Magnetic moments of Gd2Y2Fe3C6 (R-3m)

The starting structure is that of Y4Fe3B6 (R-3m), with the Y on one of its sites replaced by Gd, and B replaced by C.

VASP relaxed the atoms and the lattice in PBE+U, with PBE PAW potentials (C, Fe_pv, Y_sv, Gd), a 520 eV cutoff, Gaussian smearing of 0.1 eV, U = 6 eV on Gd f and 6×6×6 k-points along the computed cell's own vectors. The spins are collinear and spin–orbit coupling is left out, so no moment has an orbital part. An atom's moment is the part within a sphere round it, so the atoms' moments needn't add up to the cell's. In a test, such moments on V to Ni lay typically 0.2 to 0.4 μB from measured ordered moments. In a test, a search of spin orders like the one below ended with antiparallel spins for three in four known antiferromagnets, and with parallel ones for seven in eight ferromagnets.

Computing times, on virtual CPUs of a shared server
Method | k-points | Work | Runs | Total CPU time
PBE+U (VASP) | 6×6×6 | 1 cell of 13 atoms, relaxed | 7 | 26 h
A total includes any relaxation, mostly from another method's geometry, and further runs for band edges, spin states, other properties or references, whose cells and meshes can differ.

A machine-learned potential finds that the relaxed structure, once disturbed, distorts and gains about 224 meV per atom or more. The PBE+U formation energy is against the pure elements, each relaxed by the same method, and has no fitted corrections. In a test on known compounds, such values lay typically 0.05 eV per atom from measured enthalpies, and over 0.18 in one case of ten.

Property | Method and value
Net spin moment of the 13-atom cell | PBE+U gives 8.10 μB
Formation energy | PBE+U gives 0.489 eV/atom
Volume | PBE+U gives 14.70 Å³ per atom

In PBE+U the state given has antiparallel spins that don't cancel, and no gap or one of under 0.1 eV. Its spins started with sizes of 3 μB on Fe and 7 μB on Gd. The crystal was first relaxed from a start with the spin of Gd opposed to those of the 3d metals, and two other patterns of signs were then tried at that geometry. The first state is the one given. The nearest other had parallel spins, with a net moment of 21.27 μB for this cell, and lay 62 meV per atom of Fe or Gd above it. An order that wasn't tried may lie lower. The relaxation kept the symmetry of the atoms and their starting spins. Any distortions of under 0.02 Å were then averaged out.

As the formation energy is positive, the crystal is unstable against its elements in this method.

The crystal is trigonal, R-3m (No. 166, hexagonal axes), with a = 5.515 Å, c = 21.758 Å. These and the sites are of the conventional cell, and the computed one has 13 atoms.

Element | Site | Position | Spin moment in PBE+U (μB)
C | 18g | 0, 0.2625, 1/2 | −0.02
Fe | 3a | 0, 0, 0 | −2.95
Fe | 6c | 0, 0, 0.1105 | −2.48
Y | 6c | 0, 0, 0.2375 | 0.26
Gd | 6c | 0, 0, 0.3996 | 7.05